SnGe2SeTe2 (Cm)

The starting structure is that of GeTe (R3m), with 1/3 of the Ge replaced by Sn and 1/3 of the Te replaced by Se in one ordered arrangement.

Structure relaxed by PBE in the program GPAW. Also run on that structure: the hybrid HSE06@PBE (GPAW). Relaxed separately: the machine-learned potential PET-OMat-S.

Computing times, on virtual CPUs of a shared server
Method | k-points | One run
PBE (GPAW) | 6×6×4 | 2.3 min on 2 CPUs
HSE06@PBE (GPAW) | 4×4×3 | 4.2 min on 2 CPUs
PET-OMat-S | n/a | under 1 s on 1 CPU
One run is the wall time to compute the 6-atom cell from scratch, at fixed geometry with those k-points, plus any analysis of its bands, orbitals and charges, which differs between methods.

Spin-orbit coupling is left out of the properties listed below, though the crystal holds Te.

Monoclinic, Cm (No. 8), with a = 14.170 Å, b = 4.232 Å, c = 6.097 Å, β = 113.0°
Ge 2a (0.0119, 0, 0.012), 2a (0.3269, 0, 0.331)
Se 2a (0.6462, 0, 0.125)
Sn 2a (0.6670, 0, 0.680)
Te 2a (0.3326, 0, 0.805), 2a (0.9734, 0, 0.442)

Sn has 2 Se at 2.84 to 3.28 and 4 Te at 3.03 to 3.32 Å; Ge has 2 Se at 2.75 to 3.18 and 4 Te at 2.85 to 3.30 Å.

At 0 K, PET-OMat-S finds no imaginary vibration in a supercell of 48 atoms.

Band gap (eV): PBE gives 0.25, HSE06@PBE gives 0.49
Formation energy (eV/atom): PBE gives −0.184, PET-OMat-S gives −0.192
Volume per atom (Å³): PBE gives 28.04, PET-OMat-S gives 28.47
Bulk modulus (GPa): PET-OMat-S gives 29